Relaxed structures: WTe2

A uniaxial stress strained a sheet of WTe2 in its plane, at right angles to a shortest lattice vector. Positive strain is tensile. The atoms and the rest of the lattice relaxed, so that the only stress is the imposed one.

A sheet of WTe2, -1.6% uniaxial strain in its plane, at right angles to a shortest lattice vector, relaxed in PBE (CP2K):
3
Lattice="0 3.6024 0 -3.0594 -1.8012 0 0 0 16.6423" pbc="T T F"
Te -1.023 1.801 6.498
W -2.033 0 8.321
Te -1.023 1.801 10.145

A sheet of WTe2, -0.8% uniaxial strain in its plane, at right angles to a shortest lattice vector, relaxed in PBE (CP2K):
3
Lattice="0 3.596 0 -3.0843 -1.798 0 0 0 16.6423" pbc="T T F"
Te -1.03 1.798 6.502
W -2.053 0 8.321
Te -1.03 1.798 10.14

A sheet of WTe2, +0.8% uniaxial strain in its plane, at right angles to a shortest lattice vector, relaxed in PBE (CP2K):
3
Lattice="0 3.5845 0 -3.134 -1.7922 0 0 0 16.6423" pbc="T T F"
Te -1.043 1.792 6.511
W -2.092 0 8.321
Te -1.043 1.792 10.132

A sheet of WTe2, +1.6% uniaxial strain in its plane, at right angles to a shortest lattice vector, relaxed in PBE (CP2K):
3
Lattice="0 3.5792 0 -3.1589 -1.7896 0 0 0 16.6423" pbc="T T F"
Te -1.05 1.79 6.515
W -2.112 0 8.321
Te -1.05 1.79 10.127

A sheet of WTe2, +1.6% uniaxial strain in its plane, at right angles to a shortest lattice vector, other dimensions held, relaxed in PBE (CP2K):
3
Lattice="0 3.5901 0 -3.1589 -1.7951 0 0 0 16.6423" pbc="T T F"
Te -1.05 1.795 6.517
W -2.111 0 8.321
Te -1.05 1.795 10.125
